Relaxed structures: WTiSi2

In WTiSi2, one W atom in 9 was replaced by Mn, Mo or Hf. All runs used one cell of 36 atoms, in which the atoms and the lattice relaxed.

Mn substituting for W in WTiSi2 (P-6m2), 1 in 9, relaxed in PBE:
{"group": "R3m", "cell": {"a": 8.864, "c": 23.528}, "sites": [["Mn", "3a", 0, 0, 0.6451], ["Si", "9b", 0.104, 0.208, 0.5649], ["Si", "9b", 0.1043, 0.2085, 0.725], ["Si", "9b", 0.1082, 0.5541, 0.0596], ["Si", "9b", 0.1083, 0.5541, 0.5641], ["Si", "9b", 0.1084, 0.5542, 0.7262], ["Si", "9b", 0.1108, 0.2216, 0.2299], ["Ti", "3a", 0, 0, 0.1442], ["Ti", "3a", 0, 0, 0.476], ["Ti", "3a", 0, 0, 0.8139], ["Ti", "18c", 0.0014, 0.3342, 0.4784], ["W", "3a", 0, 0, 0.312], ["W", "3a", 0, 0, 0.9784], ["W", "18c", 0.0012, 0.3297, 0.6448]]}

Mo substituting for W in WTiSi2 (P-6m2), 1 in 9, relaxed in PBE:
{"group": "R3m", "cell": {"a": 8.888, "c": 23.665}, "sites": [["Mo", "3a", 0, 0, 0.355], ["Si", "9b", 0.2208, 0.1104, 0.4364], ["Si", "9b", 0.221, 0.1105, 0.2738], ["Si", "9b", 0.2218, 0.4436, 0.2736], ["Si", "9b", 0.2219, 0.4437, 0.4365], ["Si", "9b", 0.2221, 0.4443, 0.7699], ["Si", "9b", 0.2222, 0.4443, 0.6068], ["Ti", "3a", 0, 0, 0.1884], ["Ti", "3a", 0, 0, 0.5219], ["Ti", "3a", 0, 0, 0.8549], ["Ti", "18c", 0, 0.3332, 0.1884], ["W", "3a", 0, 0, 0.0217], ["W", "3a", 0, 0, 0.6884], ["W", "18c", 0.0001, 0.3337, 0.6884]]}

Hf substituting for W in WTiSi2 (P-6m2), 1 in 9, relaxed in PBE:
36
Lattice="4.449 0.0001 7.7042 -4.449 0.0001 7.7042 0 -7.9625 5.136" pbc="T T T"
Si 0 -1.977 3.153
Ti 0 -3.905 4.969
Si -1.573 -1.977 5.876
Si 1.573 -1.977 5.876
Ti -1.498 -3.978 7.543
Ti 1.498 -3.978 7.543
W -1.508 -0.003 7.582
W 1.508 -0.003 7.582
Si 0 -5.981 8.284
Si -2.982 -1.957 8.384
Si 2.982 -1.957 8.384
Si 0 -1.946 8.403
Hf 0 -7.959 10.105
Ti -2.968 -3.978 10.089
Ti 0 -4.05 10.105
Ti 2.968 -3.978 10.089
W -2.939 -0.002 10.061
W 2.939 -0.002 10.061
Si -1.578 -5.981 11.015
Si 1.578 -5.981 11.015
Si -1.474 -1.946 10.955
Si 1.474 -1.946 10.955
Ti -1.471 -3.978 12.683
Ti 1.471 -3.978 12.683
W -1.431 -0.003 12.671
W 1.431 -0.003 12.671
Si -2.983 -5.996 13.519
Si 0 -6.029 13.507
Si 2.983 -5.996 13.519
Si 0 -1.957 13.547
W 0 -7.951 15.241
Ti 0 -4.008 15.241
Si -1.502 -6.029 16.108
Si 1.502 -6.029 16.108
Si 0 -5.996 18.684
W 0 -7.96 20.377
